Relaxed structures: ZrO2

In ZrO2, every Zr atom was replaced by Ti, Sn or Hf. Each began in the structure of ZrO2, and the atoms and the lattice relaxed within its symmetry.

SnO2 (Fm-3m), held on the lattice of ZrO2, relaxed in PBEsol (VASP):
{"group": "Fm-3m", "cell": {"a": 5.067}, "sites": [["O", "8c", 0.25, 0.25, 0.25], ["Sn", "4a", 0, 0, 0]]}

SnO2 (Fm-3m), held on the lattice of ZrO2, relaxed in PBE (GPAW):
{"group": "Fm-3m", "cell": {"a": 5.102}, "sites": [["O", "8c", 0.25, 0.25, 0.25], ["Sn", "4a", 0, 0, 0]]}
